Relaxed structures: HfSi

Films of HfSi with (100) faces were cut to different thicknesses. Each has the bulk's composition, and bare surfaces. The in-plane lattice was held at the bulk's, and all atoms relaxed.

The (100) surface of HfSi (Pnma), 17.1 Å film, relaxed in r2SCAN (VASP):
20
Lattice="3.7699 0 0 0 5.2209 0 0 0 29.0575" pbc="T T F"
Hf 0.942 0.588 6.781
Si 0.942 3.249 7.195
Si 2.827 1.93 7.946
Hf 2.827 4.582 8.879
Hf 0.942 1.947 9.883
Si 0.942 4.495 10.805
Si 2.827 0.716 11.39
Hf 2.827 3.26 12.304
Hf 0.942 0.659 13.331
Si 0.942 3.333 14.232
Si 2.827 1.888 14.826
Hf 2.827 4.562 15.726
Hf 0.942 1.961 16.754
Si 0.942 4.505 17.668
Si 2.827 0.726 18.253
Hf 2.827 3.274 19.175
Hf 0.942 0.639 20.178
Si 0.942 3.291 21.111
Si 2.827 1.971 21.862
Hf 2.827 4.633 22.277

The (100) surface of HfSi (Pnma), 17.1 Å film, relaxed in PBEsol (GPAW):
20
Lattice="3.7667 0 0 0 5.2103 0 0 0 29.0575" pbc="T T F"
Hf 0.942 0.579 6.789
Si 0.942 3.238 7.211
Si 2.825 1.916 7.966
Hf 2.825 4.566 8.889
Hf 0.942 1.941 9.895
Si 0.942 4.479 10.809
Si 2.825 0.72 11.396
Hf 2.825 3.254 12.307
Hf 0.942 0.66 13.331
Si 0.942 3.333 14.231
Si 2.825 1.878 14.826
Hf 2.825 4.551 15.726
Hf 0.942 1.956 16.75
Si 0.942 4.49 17.661
Si 2.825 0.732 18.248
Hf 2.825 3.269 19.163
Hf 0.942 0.645 20.169
Si 0.942 3.294 21.091
Si 2.825 1.973 21.847
Hf 2.825 4.631 22.269
